Relaxed structures: Ca2MnBiO6

A uniaxial stress strained Ca2MnBiO6 along [010]. Positive strain is tensile. Indices refer to the conventional cell of the ordered crystal (C2/m). The atoms and the rest of the lattice relaxed, so that the only stress is the imposed one.

Ca2MnBiO6 (C2/m), spin-polarized, relaxed in r2SCAN (VASP):
{"group": "C2/m", "cell": {"a": 9.55, "b": 5.594, "c": 5.628, "beta": 124.09}, "sites": [["Bi", "2a", 0, 0, 0], ["Ca", "4i", 0.2452, 0, 0.723], ["Mn", "2d", 0, 0.5, 0.5], ["O", "4i", 0.2307, 0.5, 0.8381], ["O", "8j", 0.0614, 0.2622, 0.3302]]}

Ca2MnBiO6 (C2/m), spin-polarized, relaxed in PBEsol (VASP):
{"group": "C2/m", "cell": {"a": 9.477, "b": 5.569, "c": 5.613, "beta": 123.64}, "sites": [["Bi", "2a", 0, 0, 0], ["Ca", "4i", 0.2443, 0, 0.7198], ["Mn", "2d", 0, 0.5, 0.5], ["O", "4i", 0.2269, 0.5, 0.84], ["O", "8j", 0.0657, 0.2635, 0.3374]]}

Ca2MnBiO6 (C2/m), -0.8% uniaxial strain along [010], spin-polarized, relaxed in r2SCAN (VASP):
{"group": "C2/m", "cell": {"a": 9.555, "b": 5.549, "c": 5.644, "beta": 124.02}, "sites": [["Bi", "2a", 0, 0, 0], ["Ca", "4i", 0.2443, 0, 0.7229], ["Mn", "2d", 0, 0.5, 0.5], ["O", "4i", 0.2306, 0.5, 0.8377], ["O", "8j", 0.0616, 0.2617, 0.3307]]}

Ca2MnBiO6 (C2/m), -0.8% uniaxial strain along [010], spin-polarized, relaxed in PBEsol (VASP):
{"group": "C2/m", "cell": {"a": 9.482, "b": 5.524, "c": 5.63, "beta": 123.56}, "sites": [["Bi", "2a", 0, 0, 0], ["Ca", "4i", 0.2434, 0, 0.7198], ["Mn", "2d", 0, 0.5, 0.5], ["O", "4i", 0.2268, 0.5, 0.8396], ["O", "8j", 0.0659, 0.263, 0.3379]]}

Ca2MnBiO6 (C2/m), -1.6% uniaxial strain along [010], spin-polarized, relaxed in r2SCAN (VASP):
{"group": "C2/m", "cell": {"a": 9.561, "b": 5.505, "c": 5.66, "beta": 123.97}, "sites": [["Bi", "2a", 0, 0, 0], ["Ca", "4i", 0.2434, 0, 0.7228], ["Mn", "2d", 0, 0.5, 0.5], ["O", "4i", 0.2305, 0.5, 0.8374], ["O", "8j", 0.0617, 0.2613, 0.3312]]}

Ca2MnBiO6 (C2/m), -1.6% uniaxial strain along [010], spin-polarized, relaxed in PBEsol (VASP):
{"group": "C2/m", "cell": {"a": 9.486, "b": 5.48, "c": 5.646, "beta": 123.48}, "sites": [["Bi", "2a", 0, 0, 0], ["Ca", "4i", 0.2425, 0, 0.7198], ["Mn", "2d", 0, 0.5, 0.5], ["O", "4i", 0.2267, 0.5, 0.8392], ["O", "8j", 0.0661, 0.2625, 0.3384]]}

Ca2MnBiO6 (C2/m), -2.4% uniaxial strain along [010], spin-polarized, relaxed in r2SCAN (VASP):
{"group": "C2/m", "cell": {"a": 9.568, "b": 5.46, "c": 5.677, "beta": 123.91}, "sites": [["Bi", "2a", 0, 0, 0], ["Ca", "4i", 0.2426, 0, 0.7228], ["Mn", "2d", 0, 0.5, 0.5], ["O", "4i", 0.2305, 0.5, 0.837], ["O", "8j", 0.0619, 0.2609, 0.3316]]}

Ca2MnBiO6 (C2/m), -2.4% uniaxial strain along [010], spin-polarized, relaxed in PBEsol (VASP):
{"group": "C2/m", "cell": {"a": 9.491, "b": 5.435, "c": 5.663, "beta": 123.4}, "sites": [["Bi", "2a", 0, 0, 0], ["Ca", "4i", 0.2417, 0, 0.7198], ["Mn", "2d", 0, 0.5, 0.5], ["O", "4i", 0.2265, 0.5, 0.8387], ["O", "8j", 0.0663, 0.262, 0.339]]}

Ca2MnBiO6 (C2/m), -2.4% uniaxial strain along [010], other dimensions held, spin-polarized, relaxed in r2SCAN (VASP):
{"group": "C2/m", "cell": {"a": 9.552, "b": 5.46, "c": 5.629, "beta": 124.1}, "sites": [["Bi", "2a", 0, 0, 0], ["Ca", "4i", 0.244, 0, 0.7245], ["Mn", "2d", 0, 0.5, 0.5], ["O", "4i", 0.231, 0.5, 0.8377], ["O", "8j", 0.0618, 0.2613, 0.3311]]}

Ca2MnBiO6 (C2/m), -2.4% uniaxial strain along [010], other dimensions held, spin-polarized, relaxed in PBEsol (VASP):
{"group": "C2/m", "cell": {"a": 9.477, "b": 5.435, "c": 5.613, "beta": 123.64}, "sites": [["Bi", "2a", 0, 0, 0], ["Ca", "4i", 0.2431, 0, 0.7216], ["Mn", "2d", 0, 0.5, 0.5], ["O", "4i", 0.2274, 0.5, 0.8397], ["O", "8j", 0.0661, 0.2623, 0.338]]}
